Relaxed structures: Ta2Ga3

In Ta2Ga3, every Ta atom was replaced by Ti, Mo or W. Each began in the structure of Ta2Ga3, and the atoms and the lattice relaxed within its symmetry.

Ti2Ga3 (P4/m), relaxed in PBEsol (VASP):
{"group": "P4/m", "cell": {"a": 6.206, "c": 3.942}, "sites": [["Ga", "1a", 0, 0, 0], ["Ga", "1d", 0.5, 0.5, 0.5], ["Ga", "4j", 0.1831, 0.3961, 0], ["Ti", "4k", 0.1266, 0.6967, 0.5]]}

Mo2Ga3 (P4/m), held on the lattice of Ta2Ga3, relaxed in PBEsol (VASP):
{"group": "P4/m", "cell": {"a": 6.308, "c": 3.986}, "sites": [["Ga", "1a", 0, 0, 0], ["Ga", "1d", 0.5, 0.5, 0.5], ["Ga", "4j", 0.1721, 0.3983, 0], ["Mo", "4k", 0.15, 0.7001, 0.5]]}
